Relaxed structures: LaPd8Ni4

One point defect at a time was put into LaPd8Ni4: Ni vacancy; N interstitial. The perfect cell has 26 atoms. Its lattice was held, and the atoms relaxed.

LaPd8Ni4 (I4/mmm), spin-polarized, relaxed in r2SCAN:
{"group": "I4/mmm", "cell": {"a": 8.828, "c": 5.01}, "sites": [["La", "2a", 0, 0, 0], ["Ni", "8f", 0.25, 0.25, 0.25], ["Pd", "8i", 0, 0.3472, 0], ["Pd", "8j", 0, 0.2219, 0.5]]}

LaPd8Ni4 (started in I4/mmm), spin-polarized, relaxed in PBEsol (doubtful: it relaxed to a cell whose proportions differ from the given one's by over 8%):
{"group": "C2/m", "cell": {"a": 10.053, "b": 8.748, "c": 4.954, "beta": 119.52}, "sites": [["La", "2a", 0, 0, 0], ["Ni", "4e", 0.25, 0.25, 0], ["Ni", "4f", 0.25, 0.25, 0.5], ["Pd", "4g", 0, 0.3474, 0], ["Pd", "4h", 0, 0.221, 0.5], ["Pd", "4i", 0.1527, 0.5, 0.6525], ["Pd", "4i", 0.221, 0, 0.7211]]}

A neutral Ni vacancy in LaPd8Ni4 (I4/mmm), 26-atom cell, spin-polarized, relaxed in r2SCAN:
25
Lattice="-4.4142 4.4142 2.5051 4.4142 4.4142 2.5051 -4.4142 4.4142 -7.5153" pbc="T T T"
Pd -2.402 4.444 -5.056
Pd -4.314 6.394 -5.064
Pd -3.07 8.849 -4.964
Ni -2.207 2.207 -3.758
Ni -6.574 6.622 -3.76
Ni -2.193 6.617 -3.75
La -4.414 4.414 -2.505
Pd -1.351 4.43 -2.518
Pd -0.003 6.882 -2.498
Pd -4.417 7.483 -2.53
Pd -1.919 8.847 -2.495
Pd -4.358 10.182 -2.471
Ni -2.207 6.621 -1.253
La 0 0 0
Pd -0.057 3.061 -0.034
Pd -2.496 4.396 -0.01
Pd 0.003 5.759 0.025
Pd -4.412 6.36 -0.007
Pd -3.063 8.812 0.013
Ni -2.221 6.626 1.245
Ni -2.207 2.207 1.253
Ni 2.16 6.621 1.255
Pd -1.344 4.394 2.459
Pd -0.1 6.849 2.559
Pd -2.012 8.799 2.551

A neutral Ni vacancy in LaPd8Ni4 (I4/mmm), 26-atom cell, spin-polarized, relaxed in PBEsol (doubtful: it relaxed to a cell whose proportions differ from the given one's by over 8%):
25
Lattice="-4.3738 4.3738 2.4768 4.3738 4.3738 2.4768 -4.3738 4.3738 -7.4303" pbc="T T T"
Pd -2.393 4.421 -4.994
Pd -4.301 6.335 -5.005
Pd -3.042 8.761 -4.91
Ni -2.187 2.187 -3.715
Ni -6.521 6.568 -3.718
Ni -2.179 6.555 -3.693
La -4.374 4.374 -2.477
Pd -1.335 4.375 -2.487
Pd 0.025 6.83 -2.47
Pd -4.356 7.421 -2.498
Pd -1.894 8.756 -2.468
Pd -4.347 10.084 -2.44
Ni -2.187 6.561 -1.238
La 0 0 0
Pd -0.026 3.037 -0.037
Pd -2.48 4.365 -0.009
Pd -0.017 5.7 0.021
Pd -4.399 6.292 -0.007
Pd -3.039 8.746 0.01
Ni -2.187 2.187 1.238
Ni -2.195 6.566 1.216
Ni 2.148 6.553 1.241
Pd -1.331 4.361 2.434
Pd -0.072 6.786 2.528
Pd -1.98 8.7 2.517

A neutral N interstitial in LaPd8Ni4 (I4/mmm), 26-atom cell, spin-polarized, relaxed in r2SCAN:
27
Lattice="-4.4142 4.4142 2.5051 4.4142 4.4142 2.5051 -4.4142 4.4142 -7.5153" pbc="T T T"
Ni -2.221 6.641 -6.208
Ni -6.687 6.691 -6.052
Pd -2.482 4.415 -4.963
La -8.75 8.754 -4.96
Pd -4.417 6.403 -4.923
Pd -3.06 8.815 -4.949
Pd -5.744 8.895 -4.937
Ni -6.62 6.628 -3.664
Ni -2.223 6.642 -3.704
Pd -1.389 4.472 -2.483
Pd -0.002 6.88 -2.463
Pd -4.402 7.503 -2.451
Pd -1.953 8.844 -2.409
Pd -4.468 10.175 -2.442
Ni -2.233 6.636 -1.211
Ni 2.181 6.634 -1.248
N -1.567 1.641 0.025
Pd 0.02 3.089 0.042
Pd -2.498 4.453 0.046
Pd -0.082 5.787 0.027
Pd -4.465 6.382 0.013
Pd -3.115 8.819 0.034
La -0.048 8.869 0.048
Ni 2.088 6.705 1.127
Ni -2.232 6.638 1.29
Pd -2.015 8.847 2.504
Pd -0.039 6.932 2.555

A neutral N interstitial in LaPd8Ni4 (I4/mmm), 26-atom cell, spin-polarized, relaxed in PBEsol (doubtful: it relaxed to a cell whose proportions differ from the given one's by over 8%):
27
Lattice="-4.3738 4.3738 2.4768 4.3738 4.3738 2.4768 -4.3738 4.3738 -7.4303" pbc="T T T"
Ni -2.206 6.582 -6.142
Ni -6.631 6.632 -5.984
Pd -2.471 4.402 -4.906
Pd -4.364 6.349 -4.872
La -8.648 8.655 -4.901
Pd -5.68 8.794 -4.875
Pd -3.022 8.772 -4.897
Ni -2.199 6.587 -3.663
Ni -6.559 6.566 -3.621
Pd -1.371 4.414 -2.459
Pd -0.024 6.83 -2.427
Pd -4.393 7.436 -2.421
Pd -1.932 8.754 -2.389
Pd -4.409 10.078 -2.407
Ni -2.214 6.579 -1.193
Ni 2.163 6.577 -1.234
N -1.546 1.6 0.019
Pd -0.02 3.054 0.043
Pd -2.481 4.414 0.047
Pd -0.059 5.718 0.018
Pd -4.4 6.319 0.018
Pd -3.087 8.768 0.037
La -0.049 8.79 0.046
Ni 2.067 6.651 1.107
Ni -2.218 6.575 1.28
Pd -0.052 6.864 2.518
Pd -1.988 8.75 2.484
